Relaxed structures: MgLa2Pd2

One point defect at a time was put into MgLa2Pd2: Mg vacancy; La vacancy; He interstitial. The perfect cell has 30 atoms. Its lattice was held, and the atoms relaxed.

MgLa2Pd2 (P4/mbm), relaxed in r2SCAN:
{"group": "P4/mbm", "cell": {"a": 7.896, "c": 4.022}, "sites": [["La", "4g", 0.1716, 0.6716, 0], ["Mg", "2b", 0, 0, 0.5], ["Pd", "4h", 0.1309, 0.3691, 0.5]]}

MgLa2Pd2 (P4/mbm), relaxed in PBEsol:
{"group": "P4/mbm", "cell": {"a": 7.754, "c": 4.001}, "sites": [["La", "4g", 0.1702, 0.6702, 0], ["Mg", "2b", 0, 0, 0.5], ["Pd", "4h", 0.1314, 0.3686, 0.5]]}

A neutral Mg vacancy in MgLa2Pd2 (P4/mbm), 30-atom cell, relaxed in r2SCAN:
{"group": "P4/m", "cell": {"a": 7.896, "c": 12.067}, "sites": [["La", "4k", 0.1746, 0.67, 0.5], ["La", "8l", 0.1674, 0.6771, 0.1657], ["Mg", "1c", 0.5, 0.5, 0], ["Mg", "2g", 0, 0, 0.3458], ["Mg", "2h", 0.5, 0.5, 0.3258], ["Pd", "4j", 0.1438, 0.3893, 0], ["Pd", "8l", 0.1316, 0.3701, 0.3312]]}

A neutral Mg vacancy in MgLa2Pd2 (P4/mbm), 30-atom cell, relaxed in PBEsol:
{"group": "P4/m", "cell": {"a": 7.754, "c": 12.004}, "sites": [["La", "4k", 0.1732, 0.6683, 0.5], ["La", "8l", 0.166, 0.6761, 0.1652], ["Mg", "1c", 0.5, 0.5, 0], ["Mg", "2g", 0, 0, 0.3452], ["Mg", "2h", 0.5, 0.5, 0.3256], ["Pd", "4j", 0.1431, 0.3864, 0], ["Pd", "8l", 0.1319, 0.3692, 0.3313]]}

A neutral La vacancy in MgLa2Pd2 (P4/mbm), 30-atom cell, relaxed in r2SCAN:
{"group": "Amm2", "cell": {"a": 12.067, "b": 11.167, "c": 11.167}, "sites": [["La", "2a", 0, 0, 0.3428], ["La", "4c", 0.3298, 0, 0.3274], ["La", "4c", 0.3327, 0, 0.6727], ["La", "4d", 0, 0.169, 0.9996], ["La", "8f", 0.3303, 0.1712, 0.9988], ["Mg", "4e", 0.5, 0.2495, 0.2496], ["Mg", "8f", 0.158, 0.2424, 0.748], ["Pd", "2b", 0.5, 0, 0.132], ["Pd", "2b", 0.5, 0, 0.8693], ["Pd", "4c", 0.1608, 0, 0.1321], ["Pd", "4c", 0.1631, 0, 0.8639], ["Pd", "4e", 0.5, 0.1306, 0.4974], ["Pd", "8f", 0.1684, 0.1312, 0.5031]]}

A neutral La vacancy in MgLa2Pd2 (P4/mbm), 30-atom cell, relaxed in PBEsol:
{"group": "Amm2", "cell": {"a": 12.004, "b": 10.965, "c": 10.965}, "sites": [["La", "2a", 0, 0, 0.3451], ["La", "4c", 0.3296, 0, 0.3291], ["La", "4c", 0.3329, 0, 0.6714], ["La", "4d", 0, 0.1679, 0.9993], ["La", "8f", 0.3301, 0.1694, 0.9988], ["Mg", "4e", 0.5, 0.2494, 0.2494], ["Mg", "8f", 0.1584, 0.243, 0.748], ["Pd", "2b", 0.5, 0, 0.1328], ["Pd", "2b", 0.5, 0, 0.8692], ["Pd", "4c", 0.1605, 0, 0.1327], ["Pd", "4c", 0.1618, 0, 0.8632], ["Pd", "4e", 0.5, 0.1315, 0.4981], ["Pd", "8f", 0.1684, 0.1321, 0.5021]]}

A neutral He interstitial in MgLa2Pd2 (P4/mbm), 30-atom cell, relaxed in r2SCAN:
31
Lattice="7.8965 0 0 0 7.8965 0 0 0 12.0674" pbc="T T T"
La 2.583 1.269 0
La 6.632 2.59 0
He 4.407 4.098 0
La 1.281 5.331 0
La 5.343 6.629 0
Mg 0.012 0.012 2.001
Pd 4.962 1.112 1.994
Pd 1.126 2.943 1.995
Pd 6.86 4.985 2.019
Pd 2.963 6.794 1.997
Mg 3.931 3.941 2.352
La 2.597 1.319 4.027
La 6.591 2.588 4.025
La 1.342 5.327 4.032
La 5.337 6.573 4.03
Mg 0.013 0.01 6.034
Pd 5.006 1.039 6.034
Pd 1.056 2.913 6.034
Mg 3.964 3.948 6.034
Pd 6.879 4.986 6.034
Pd 2.936 6.862 6.034
La 2.597 1.319 8.041
La 6.591 2.588 8.042
La 1.342 5.327 8.036
La 5.337 6.573 8.038
Mg 3.931 3.941 9.715
Pd 6.86 4.985 10.048
Mg 0.012 0.012 10.066
Pd 4.962 1.112 10.073
Pd 1.126 2.943 10.072
Pd 2.963 6.794 10.071

A neutral He interstitial in MgLa2Pd2 (P4/mbm), 30-atom cell, relaxed in PBEsol:
31
Lattice="7.7537 0 0 0 7.7537 0 0 0 12.0039" pbc="T T T"
La 2.545 1.246 0
La 6.512 2.553 0
He 4.366 4.039 0
La 1.254 5.223 0
La 5.237 6.512 0
Mg 0.014 0.011 1.992
Pd 4.88 1.08 1.985
Pd 1.091 2.879 1.987
Pd 6.737 4.901 2.013
Pd 2.895 6.682 1.987
Mg 3.862 3.872 2.324
La 2.561 1.289 4.006
La 6.478 2.551 4.004
La 1.312 5.219 4.011
La 5.229 6.461 4.008
Mg 0.014 0.009 6.002
Pd 4.919 1.024 6.002
Pd 1.039 2.857 6.002
Mg 3.893 3.876 6.002
Pd 6.749 4.898 6.002
Pd 2.879 6.733 6.002
La 2.561 1.289 7.998
La 6.478 2.551 8
La 1.312 5.219 7.992
La 5.229 6.461 7.996
Mg 3.862 3.872 9.68
Mg 0.014 0.011 10.012
Pd 4.88 1.08 10.019
Pd 1.091 2.879 10.017
Pd 6.737 4.901 9.991
Pd 2.895 6.682 10.017
